Relaxed structures: SrNb2O6

In SrNb2O6, every O atom was replaced by S or Se. Each began in the structure of SrNb2O6, and the atoms and the lattice relaxed within its symmetry.

SrNb2S6 (C2/m), unstable to distortion according to a learned potential, relaxed in PBEsol:
{"group": "C2/m", "cell": {"a": 11.81, "b": 4.623, "c": 9.021, "beta": 114.18}, "sites": [["Nb", "4i", 0.1774, 0, 0.626], ["S", "4i", 0.0047, 0, 0.6783], ["S", "4i", 0.1729, 0.5, 0.1179], ["S", "4i", 0.1931, 0.5, 0.5487], ["Sr", "2a", 0, 0, 0]]}

SrNb2Se6 (C2/m), unstable to distortion according to a learned potential, relaxed in PBEsol:
{"group": "C2/m", "cell": {"a": 12.349, "b": 4.834, "c": 9.383, "beta": 114.16}, "sites": [["Nb", "4i", 0.1789, 0, 0.629], ["Se", "4i", 0.0022, 0, 0.6775], ["Se", "4i", 0.173, 0.5, 0.109], ["Se", "4i", 0.1892, 0.5, 0.5426], ["Sr", "2a", 0, 0, 0]]}
